Relaxed structures: TiNbCrN3

Superlattices of TiNbCrN3 and TiVCrN3 were built with (0001) interfaces. Each has n planes of Nb and then n of V, and n was varied. Each stands free: its atoms and lattice relaxed, so the two kinds of layer share one in-plane lattice. The two pure crystals are given unstrained, in the same structure.

TiNbCrN3 (P-3m1), spin-polarized, relaxed in PBEsol (GPAW):
{"group": "P-3m1", "cell": {"a": 3.006, "c": 14.486}, "sites": [["Cr", "2d", "1/3", "2/3", 0.4181], ["N", "1a", 0, 0, 0], ["N", "1b", 0, 0, 0.5], ["N", "2d", "1/3", "2/3", 0.1661], ["N", "2d", "1/3", "2/3", 0.6528], ["Nb", "2c", 0, 0, 0.2564], ["Ti", "2d", "1/3", "2/3", 0.916]]}

TiNbCrN3 (P-3m1), spin-polarized, relaxed in LDA (VASP):
{"group": "P-3m1", "cell": {"a": 2.996, "c": 14.391}, "sites": [["Cr", "2d", "1/3", "2/3", 0.4187], ["N", "1a", 0, 0, 0], ["N", "1b", 0, 0, 0.5], ["N", "2d", "1/3", "2/3", 0.1656], ["N", "2d", "1/3", "2/3", 0.6488], ["Nb", "2c", 0, 0, 0.2586], ["Ti", "2d", "1/3", "2/3", 0.9175]]}

Ti2NbVCr2N6 (P3m1), 1 + 1 superlattice, spin-polarized, relaxed in LDA (VASP):
{"group": "P3m1", "cell": {"a": 2.952, "c": 14.201}, "sites": [["Cr", "1a", 0, 0, 0.493], ["Cr", "1c", "2/3", "1/3", 0.6573], ["N", "1a", 0, 0, 0.2596], ["N", "1a", 0, 0, 0.7281], ["N", "1b", "1/3", "2/3", 0.0897], ["N", "1b", "1/3", "2/3", 0.5741], ["N", "1c", "2/3", "1/3", 0.4197], ["N", "1c", "2/3", "1/3", 0.9204], ["Nb", "1b", "1/3", "2/3", 0.8246], ["Ti", "1a", 0, 0, 0.0046], ["Ti", "1c", "2/3", "1/3", 0.1743], ["V", "1b", "1/3", "2/3", 0.3413]]}

Ti2NbVCr2N6 (P-3m1), 2 + 2 superlattice, spin-polarized, relaxed in LDA (VASP):
{"group": "P-3m1", "cell": {"a": 2.952, "c": 28.406}, "sites": [["Cr", "2d", "1/3", "2/3", 0.041], ["Cr", "2d", "1/3", "2/3", 0.5405], ["N", "1a", 0, 0, 0], ["N", "1b", 0, 0, 0.5], ["N", "2c", 0, 0, 0.2425], ["N", "2d", "1/3", "2/3", 0.1576], ["N", "2d", "1/3", "2/3", 0.4231], ["N", "2d", "1/3", "2/3", 0.673], ["N", "2d", "1/3", "2/3", 0.9226], ["Nb", "2c", 0, 0, 0.3749], ["Ti", "2d", "1/3", "2/3", 0.2852], ["Ti", "2d", "1/3", "2/3", 0.7998], ["V", "2c", 0, 0, 0.1167]]}

TiVCrN3 (P-3m1), spin-polarized, relaxed in PBEsol (GPAW):
{"group": "P-3m1", "cell": {"a": 2.939, "c": 14.105}, "sites": [["Cr", "2d", "1/3", "2/3", 0.4145], ["N", "1a", 0, 0, 0], ["N", "1b", 0, 0, 0.5], ["N", "2d", "1/3", "2/3", 0.1735], ["N", "2d", "1/3", "2/3", 0.6606], ["Ti", "2d", "1/3", "2/3", 0.9125], ["V", "2c", 0, 0, 0.2564]]}

TiVCrN3 (P-3m1), spin-polarized, relaxed in LDA (VASP):
{"group": "P-3m1", "cell": {"a": 2.906, "c": 13.976}, "sites": [["Cr", "2d", "1/3", "2/3", 0.4189], ["N", "1a", 0, 0, 0], ["N", "1b", 0, 0, 0.5], ["N", "2d", "1/3", "2/3", 0.1746], ["N", "2d", "1/3", "2/3", 0.6601], ["Ti", "2d", "1/3", "2/3", 0.9119], ["V", "2c", 0, 0, 0.2564]]}
